Crystal record: AgCuIn2Te2S2 (Fmm2)

This crystal was built from AgCuIn2S4 (I-42m) by replacing 50% of the S by Te in an ordered pattern.

We optimised the atoms and lattice with plane-wave r2SCAN in VASP, keeping the symmetry. We then ran the hybrid HSE06 (VASP) on the result. For comparison we relaxed it with PBEsol (VASP).

Computing times, on virtual CPUs of a shared Intel Xeon server
Method | k-points | One run
r2SCAN (VASP) | 6×6×6 | not given
r2SCAN (GPAW) | 6×6×6 | 3.9 min on 8 CPUs
PBEsol (VASP) | 6×6×6 | not given
r2SCAN+D4 (VASP) | 6×6×6 | not given
HSE06 (VASP) | 3×3×3 | not given
r2SCANh (VASP) | 3×3×3 | not given
One run is the wall time to compute the 8-atom cell from scratch, at fixed geometry with those k-points, plus any analysis of its bands, orbitals and charges, which differs between methods. Semilocal runs correct the energies, forces and stresses of HSE06 (VASP) and r2SCANh (VASP) for a coarse k-mesh, and a single run's time leaves them out.

Spin-orbit coupling is left out of the properties listed below, though the crystal holds Te. The formation energy's elemental references include the S8 molecule. The HSE06 k-mesh is coarse, which can put its gap about 0.1 eV off.

The crystal is orthorhombic (Fmm2). Its primitive cell in extended XYZ format, in Å:
8
Lattice="5.9822 0 -4.1971 5.9822 0 4.1971 -5.9822 -4.3252 0" pbc="T T T"
S -1.37 -2.32 0
S 4.612 -2.005 0
Te 7.413 0 -1.99
Te 7.413 0 1.99
Cu 5.739 0 0
Ag 11.719 0 0
In 3.175 -2.163 -2.099
In 3.175 -2.163 2.099

In has 2 S at 2.55 and 2 Te at 2.78 Å; Cu has 2 S at 2.30 and 2 Te at 2.60 Å; Ag has 2 S at 2.58 and 2 Te at 2.77 Å.

Property | r2SCAN | HSE06 | PBEsol
Band gap (eV) | 0.00 | 0.48 | 0.00
Formation energy (eV/atom) | −0.447 | n/a | −0.305
Volume per atom (Å³) | 27.15 | n/a | 26.46

It has no band gap in r2SCAN.

At 0 K, the machine-learned potential PET-MAD-S 1.6 finds no imaginary vibration in a supercell of 64 atoms. Its r2SCAN energy of mixing from AgCuIn2S4 and AgCuIn2Te4 in the I-42m structure is +42 meV/atom.